Relaxed structures: FeNiSi2

Films of FeNiSi2 with (001) faces were cut to different thicknesses. Each has the bulk's composition, and bare surfaces. The in-plane lattice was held at the bulk's, and all atoms relaxed.

The (001) surface of FeNiSi2 (P21), 4.5 Å film, relaxed in PBE (VASP) (doubtful):
8
Lattice="4.4748 0 0 0 4.454 0 0 0 16.7143" pbc="T T F"
Si 4.041 1.65 6.98
Ni 0.455 3.906 7.006
Si 2.671 3.925 7.477
Fe 1.782 1.686 7.657
Fe 4.02 2.683 9.057
Si 0.433 0.444 9.237
Ni 2.693 0.463 9.708
Si 1.804 2.719 9.735

The (001) surface of FeNiSi2 (P21), 8.9 Å film, relaxed in PBE (VASP) (doubtful):
16
Lattice="4.4748 0 0 0 4.454 0 0 0 21.1859" pbc="T T F"
Si 3.866 0.914 6.521
Fe 1.642 1.441 6.765
Si 2.901 2.946 7.833
Ni 0.617 3.786 7.902
Ni 2.867 0.558 8.835
Si 0.699 1.52 8.803
Fe 3.79 2.822 10.07
Si 1.518 3.681 10.215
Si 3.755 0.646 10.971
Fe 1.553 1.505 11.116
Si 2.936 2.807 12.382
Ni 0.63 3.768 12.351
Ni 2.854 0.54 13.283
Si 0.663 1.38 13.353
Fe 3.88 2.886 14.421
Si 1.628 3.412 14.665

The (001) surface of FeNiSi2 (P21), 13.4 Å film, relaxed in PBE (VASP) (doubtful):
24
Lattice="4.4748 0 0 0 4.454 0 0 0 25.6574" pbc="T T F"
Si 3.868 0.917 6.538
Fe 1.646 1.451 6.767
Si 2.906 2.956 7.839
Ni 0.625 3.796 7.902
Ni 2.864 0.57 8.847
Si 0.704 1.53 8.808
Fe 3.794 2.827 10.072
Si 1.516 3.684 10.221
Si 3.775 0.638 10.972
Fe 1.568 1.502 11.117
Si 2.95 2.821 12.371
Ni 0.633 3.745 12.387
Ni 2.871 0.539 13.27
Si 0.712 1.463 13.286
Fe 3.806 2.782 14.54
Si 1.538 3.646 14.685
Si 3.754 0.6 15.436
Fe 1.557 1.457 15.585
Si 2.941 2.754 16.85
Ni 0.626 3.714 16.811
Ni 2.863 0.488 17.755
Si 0.668 1.328 17.819
Fe 3.883 2.833 18.89
Si 1.631 3.367 19.119
